Zn2PBr (I-42d)

The starting structure is a calculated one from the Alexandria database (agm002875185).

Method
PBEsol: plane-wave DFT (GPAW), gave the structure
HSE06: hybrid DFT (VASP), relaxed for itself
SevenNet-0: machine-learned potential, relaxed for itself

Computing times, on virtual CPUs of a shared AMD EPYC server
Method | k-points | One run
PBEsol (GPAW) | 7×7×7 | 6.3 min on 2 CPUs
r2SCAN (GPAW) | 7×7×7 | 5.3 min on 8 CPUs
mBEEF (VASP) | 7×7×7 | not given
PBE0-1/3 (VASP) | 3×3×3 | not given
HSE06 (VASP) | 3×3×3 | not given
SevenNet-0 | n/a | under 1 s on 1 CPU
One run is the wall time to compute the 8-atom cell from scratch, at fixed geometry with those k-points, plus any analysis of its bands, orbitals and charges, which differs between methods. Semilocal runs correct the energies, forces and stresses of PBE0-1/3 (VASP) and HSE06 (VASP) for a coarse k-mesh, and a single run's time leaves them out.

The formation energy's elemental references include the Br2 molecule and orthorhombic P. The HSE06 k-mesh is coarse, which can put its gap about 0.05 eV off.

Structure
data_Zn2PBr
_symmetry_space_group_name_H-M 'I-42d'
_symmetry_Int_Tables_number 122
_cell_length_a 5.651
_cell_length_b 5.651
_cell_length_c 11.456
_cell_angle_alpha 90
_cell_angle_beta 90
_cell_angle_gamma 90
loop_
_atom_site_label
_atom_site_fract_x
_atom_site_fract_y
_atom_site_fract_z
P1 0 0 0
Zn1 0.25 0.314 0.375
Br1 0 0 0.5

Zn has 2 Br at 2.68 and 2 P at 2.27 Å.

Properties
Property | Method and value
Band gap (eV) | PBEsol gives 1.71, HSE06 gives 2.74
Formation energy (eV/atom) | PBEsol gives −0.474, HSE06 gives −0.583, SevenNet-0 gives −0.489
Volume per atom (Å³) | PBEsol gives 22.86, HSE06 gives 24.03, SevenNet-0 gives 24.92
Bulk modulus (GPa) | PBEsol gives 49
Harmonic-mean electron mass (m_e) | PBEsol gives 0.152, HSE06 gives 0.183
Shear modulus (GPa) | PBEsol gives 19

In PBEsol the gap is nearly direct; the valence edge is mainly P p and Br p; the conduction edge is mainly Zn s and P s. PBE0-1/3 typically makes a semiconductor's gap 1.1 eV too wide. The hybrid PBE0-1/3 in the program VASP disagrees on the band gap, giving 3.96 eV.

Stability
At 0 K, PBEsol finds no imaginary vibration at the zone centre, though SevenNet-0 finds it unstable, with imaginary vibration at the zone centre (down to 42i cm⁻¹).